Relaxed structures: Ba4Zr3O10

In Ba4Zr3O10, one O atom in 20 (site 3 of 4) was replaced by P or Br. All runs used one cell of 34 atoms, in which the atoms and the lattice relaxed.

Ba4Zr3O10 (I4/mmm), relaxed in r2SCAN+rVV10:
{"group": "I4/mmm", "cell": {"a": 4.192, "c": 30.157}, "sites": [["Ba", "4e", 0, 0, 0.2962], ["Ba", "4e", 0, 0, 0.4311], ["O", "4c", 0, 0.5, 0], ["O", "4e", 0, 0, 0.0695], ["O", "4e", 0, 0, 0.2091], ["O", "8g", 0, 0.5, 0.139], ["Zr", "2a", 0, 0, 0], ["Zr", "4e", 0, 0, 0.1399]]}

P substituting for O (site 3 of 4) in Ba4Zr3O10 (I4/mmm), 1 in 20, spin-polarized, relaxed in r2SCAN:
34
Lattice="-4.2021 4.2021 0 -4.2185 -4.2185 0 2.1093 2.1093 15.6851" pbc="T T T"
O 0 0 2.046
Ba -2.109 -2.109 2.057
O -4.21 -0.008 2.101
Ba -2.101 2.101 2.061
Zr 0 0 4.063
O -4.212 -2.121 4.197
O -6.323 -0.01 4.197
O -2.097 -0.006 4.197
O -4.208 2.105 4.197
Zr -4.21 -0.008 4.276
Ba -2.109 -2.109 6.269
O -4.21 -0.008 6.374
Ba -2.101 2.101 6.387
P 0 0 6.745
O -2.109 -2.109 9.336
Ba -4.21 -0.008 9.332
O -2.101 2.101 9.327
Ba 0 0 9.702
Zr -2.109 -2.109 11.382
Zr -2.101 2.101 11.413
O -2.116 -0.003 11.467
O -4.206 2.086 11.467
O 0.003 2.116 11.467
O -2.086 4.206 11.467
O -2.109 -2.109 13.547
Ba -4.21 -0.008 13.533
Ba 0 0 13.592
O -2.101 2.101 13.565
Zr -2.109 -2.109 15.599
O -2.101 -0.007 15.667
O -4.209 2.101 15.667
Zr -2.101 2.101 15.673
O 0.007 2.101 15.667
O -2.101 4.209 15.667

P substituting for O (site 3 of 4) in Ba4Zr3O10 (I4/mmm), 1 in 20, spin-polarized, relaxed in PBEsol:
34
Lattice="-4.1813 4.1813 0 -4.188 -4.188 0 2.094 2.094 15.5088" pbc="T T T"
Ba -2.094 -2.094 2.049
O 0 0 2.025
Ba -2.091 2.091 2.047
O -4.185 -0.003 2.091
Zr 0 0 4.036
O -4.185 -2.102 4.169
O -6.284 -0.004 4.169
O -2.086 -0.003 4.169
O -4.184 2.096 4.169
Zr -4.185 -0.003 4.256
Ba -2.094 -2.094 6.263
O -4.185 -0.003 6.349
Ba -2.091 2.091 6.308
P 0 0 6.68
O -2.094 -2.094 9.178
Ba -4.185 -0.003 9.209
O -2.091 2.091 9.188
Ba 0 0 9.592
Zr -2.094 -2.094 11.232
O -2.105 -0.002 11.319
O -4.184 2.077 11.319
Zr -2.091 2.091 11.263
O 0.002 2.105 11.319
O -2.077 4.184 11.319
O -2.094 -2.094 13.375
Ba -4.185 -0.003 13.371
Ba 0 0 13.436
O -2.091 2.091 13.401
Zr -2.094 -2.094 15.421
O -2.088 -0.004 15.489
O -4.185 2.093 15.489
Zr -2.091 2.091 15.499
O 0.004 2.088 15.489
O -2.093 4.185 15.489

P substituting for O (site 3 of 4) in Ba4Zr3O10 (I4/mmm), 1 in 20, spin-polarized, relaxed in r2SCAN+rVV10:
34
Lattice="-4.1899 4.1899 0 -4.2072 -4.2072 0 2.1036 2.1036 15.5914" pbc="T T T"
O 0 0 2.035
Ba -2.104 -2.104 2.054
O -4.199 -0.009 2.096
Ba -2.095 2.095 2.057
Zr 0 0 4.049
O -4.201 -2.115 4.181
O -6.305 -0.011 4.181
O -2.093 -0.006 4.181
O -4.196 2.097 4.181
Zr -4.199 -0.009 4.264
Ba -2.104 -2.104 6.259
O -4.199 -0.009 6.366
Ba -2.095 2.095 6.365
P 0 0 6.714
O -2.104 -2.104 9.25
O -2.095 2.095 9.244
Ba -4.199 -0.009 9.254
Ba 0 0 9.643
Zr -2.104 -2.104 11.302
Zr -2.095 2.095 11.335
O -2.111 -0.004 11.39
O -4.194 2.079 11.39
O 0.004 2.111 11.39
O -2.079 4.194 11.39
Ba -4.199 -0.009 13.447
O -2.104 -2.104 13.455
Ba 0 0 13.507
O -2.095 2.095 13.476
Zr -2.104 -2.104 15.505
O -2.095 -0.007 15.572
O -4.197 2.095 15.572
Zr -2.095 2.095 15.58
O 0.007 2.095 15.572
O -2.095 4.197 15.572

Br substituting for O (site 3 of 4) in Ba4Zr3O10 (I4/mmm), 1 in 20, relaxed in r2SCAN:
34
Lattice="-4.2245 4.2245 0 -4.2269 -4.2269 0 2.1134 2.1134 15.6724" pbc="T T T"
O -4.221 -2.118 0.011
O -6.343 0.003 0.011
O -2.108 -0.006 0.011
O -4.23 2.116 0.011
Ba -2.113 -2.113 1.976
O 0 0 2.049
Ba -2.112 2.112 1.958
O -4.226 -0.001 2.142
Zr 0 0 3.987
O -4.226 -2.146 4.279
O -6.371 -0.001 4.279
Zr -4.226 -0.001 4.269
O -2.08 -0.001 4.279
O -4.225 2.144 4.279
Ba -2.113 -2.113 6.18
Ba -2.112 2.112 6.174
O -4.226 -0.001 6.375
Br 0 0 6.867
O -2.113 -2.113 9.293
Ba -4.226 -0.001 9.293
O -2.112 2.112 9.317
Ba 0 0 9.8
Zr -2.113 -2.113 11.354
Zr -2.112 2.112 11.385
O -2.121 -0.002 11.463
O -4.227 2.103 11.463
O 0.002 2.121 11.463
O -2.103 4.227 11.463
O -2.113 -2.113 13.526
Ba -4.226 -0.001 13.471
Ba 0 0 13.579
O -2.112 2.112 13.564
Zr -2.113 -2.113 15.547
Zr -2.112 2.112 15.638

Br substituting for O (site 3 of 4) in Ba4Zr3O10 (I4/mmm), 1 in 20, relaxed in PBEsol:
34
Lattice="-4.1985 4.1985 0 -4.2001 -4.2001 0 2.1001 2.1001 15.4963" pbc="T T T"
O -4.194 -2.105 0.015
O -6.303 0.005 0.015
O -2.096 -0.006 0.015
O -4.205 2.103 0.015
Ba -2.099 2.099 1.937
Ba -2.1 -2.1 1.958
O 0 0 2.029
O -4.199 -0.001 2.13
Zr 0 0 3.965
Zr -4.199 -0.001 4.246
O -4.199 -2.131 4.259
O -6.33 -0.001 4.259
O -2.069 -0.001 4.259
O -4.199 2.129 4.259
Ba -2.1 -2.1 6.131
Ba -2.099 2.099 6.125
O -4.199 -0.001 6.349
Br 0 0 6.792
O -2.1 -2.1 9.143
Ba -4.199 -0.001 9.162
O -2.099 2.099 9.17
Ba 0 0 9.687
Zr -2.1 -2.1 11.201
Zr -2.099 2.099 11.235
O -2.109 -0.002 11.318
O -4.201 2.09 11.318
O 0.002 2.109 11.318
O -2.09 4.201 11.318
Ba -4.199 -0.001 13.302
O -2.1 -2.1 13.357
Ba 0 0 13.42
O -2.099 2.099 13.398
Zr -2.1 -2.1 15.372
Zr -2.099 2.099 15.465

Br substituting for O (site 3 of 4) in Ba4Zr3O10 (I4/mmm), 1 in 20, relaxed in r2SCAN+rVV10:
34
Lattice="-4.2125 4.2125 0 -4.2155 -4.2155 0 2.1078 2.1078 15.5541" pbc="T T T"
O -4.21 -2.112 0.01
O -6.325 0.003 0.01
O -2.103 -0.006 0.01
O -4.218 2.109 0.01
Ba -2.108 -2.108 1.978
O 0 0 2.035
Ba -2.106 2.106 1.961
O -4.214 -0.001 2.133
Zr 0 0 3.973
O -4.215 -2.139 4.258
O -6.351 -0.002 4.258
Zr -4.214 -0.001 4.251
O -2.077 -0.001 4.258
O -4.214 2.136 4.258
Ba -2.108 -2.108 6.173
Ba -2.106 2.106 6.169
O -4.214 -0.001 6.364
Br 0 0 6.813
O -2.108 -2.108 9.183
Ba -4.214 -0.001 9.19
O -2.106 2.106 9.207
Ba 0 0 9.719
Zr -2.108 -2.108 11.251
Zr -2.106 2.106 11.284
O -2.116 -0.002 11.365
O -4.215 2.097 11.365
O 0.002 2.116 11.365
O -2.097 4.215 11.365
O -2.108 -2.108 13.411
Ba -4.214 -0.001 13.365
O -2.106 2.106 13.45
Ba 0 0 13.47
Zr -2.108 -2.108 15.431
Zr -2.106 2.106 15.521
